Relaxed structures: RbNa2Cu3P2

In RbNa2Cu3P2, every Cu atom was replaced by Li or Ag. Each began in the structure of RbNa2Cu3P2, and the atoms and the lattice relaxed within its symmetry.

RbNa2Cu3P2 (R-3m), relaxed in PBEsol+D3(BJ) (VASP):
{"group": "R-3m", "cell": {"a": 5.178, "c": 19.12}, "sites": [["Cu", "9d", 0, 0.5, 0.5], ["Na", "6c", 0, 0, 0.4112], ["P", "6c", 0, 0, 0.2529], ["Rb", "3a", 0, 0, 0]]}

RbNa2Cu3P2 (R-3m), relaxed in r2SCAN (GPAW):
{"group": "R-3m", "cell": {"a": 5.333, "c": 19.861}, "sites": [["Cu", "9d", 0, 0.5, 0.5], ["Na", "6c", 0, 0, 0.4123], ["P", "6c", 0, 0, 0.2491], ["Rb", "3a", 0, 0, 0]]}

RbNa2Cu3P2 (R-3m), relaxed in HSE06 (VASP):
{"group": "R-3m", "cell": {"a": 5.396, "c": 19.804}, "sites": [["Cu", "9d", 0, 0.5, 0.5], ["Na", "6c", 0, 0, 0.41], ["P", "6c", 0, 0, 0.2491], ["Rb", "3a", 0, 0, 0]]}

RbNa2Cu3P2 (R-3m), relaxed in PBEsol+D3 (SIESTA):
{"group": "R-3m", "cell": {"a": 5.217, "c": 19.387}, "sites": [["Cu", "9d", 0, 0.5, 0.5], ["Na", "6c", 0, 0, 0.4092], ["P", "6c", 0, 0, 0.2528], ["Rb", "3a", 0, 0, 0]]}

RbNa2Li3P2 (R-3m), relaxed in PBEsol+D3(BJ) (VASP):
{"group": "R-3m", "cell": {"a": 5.332, "c": 20.583}, "sites": [["Li", "9d", 0, 0.5, 0.5], ["Na", "6c", 0, 0, 0.3956], ["P", "6c", 0, 0, 0.2523], ["Rb", "3a", 0, 0, 0]]}

RbNa2Li3P2 (R-3m), relaxed in r2SCAN (GPAW):
{"group": "R-3m", "cell": {"a": 5.537, "c": 21.096}, "sites": [["Li", "9d", 0, 0.5, 0.5], ["Na", "6c", 0, 0, 0.3922], ["P", "6c", 0, 0, 0.2503], ["Rb", "3a", 0, 0, 0]]}

RbNa2Li3P2 (R-3m), relaxed in HSE06 (VASP):
{"group": "R-3m", "cell": {"a": 5.518, "c": 21.032}, "sites": [["Li", "9d", 0, 0.5, 0.5], ["Na", "6c", 0, 0, 0.3927], ["P", "6c", 0, 0, 0.25], ["Rb", "3a", 0, 0, 0]]}

RbNa2Li3P2 (R-3m), relaxed in PBEsol+D3 (SIESTA):
{"group": "R-3m", "cell": {"a": 5.433, "c": 20.831}, "sites": [["Li", "9d", 0, 0.5, 0.5], ["Na", "6c", 0, 0, 0.3958], ["P", "6c", 0, 0, 0.2526], ["Rb", "3a", 0, 0, 0]]}

RbNa2Ag3P2 (R-3m), relaxed in PBEsol+D3(BJ) (VASP):
{"group": "R-3m", "cell": {"a": 5.557, "c": 19.428}, "sites": [["Ag", "9d", 0, 0.5, 0.5], ["Na", "6c", 0, 0, 0.4087], ["P", "6c", 0, 0, 0.2603], ["Rb", "3a", 0, 0, 0]]}

RbNa2Ag3P2 (R-3m), relaxed in r2SCAN (GPAW):
{"group": "R-3m", "cell": {"a": 5.727, "c": 20.121}, "sites": [["Ag", "9d", 0, 0.5, 0.5], ["Na", "6c", 0, 0, 0.4065], ["P", "6c", 0, 0, 0.2573], ["Rb", "3a", 0, 0, 0]]}

RbNa2Ag3P2 (R-3m), relaxed in HSE06 (VASP):
{"group": "R-3m", "cell": {"a": 5.781, "c": 20.101}, "sites": [["Ag", "9d", 0, 0.5, 0.5], ["Na", "6c", 0, 0, 0.4044], ["P", "6c", 0, 0, 0.2563], ["Rb", "3a", 0, 0, 0]]}

RbNa2Ag3P2 (R-3m), relaxed in PBEsol+D3 (SIESTA):
{"group": "R-3m", "cell": {"a": 5.631, "c": 19.67}, "sites": [["Ag", "9d", 0, 0.5, 0.5], ["Na", "6c", 0, 0, 0.4078], ["P", "6c", 0, 0, 0.2601], ["Rb", "3a", 0, 0, 0]]}
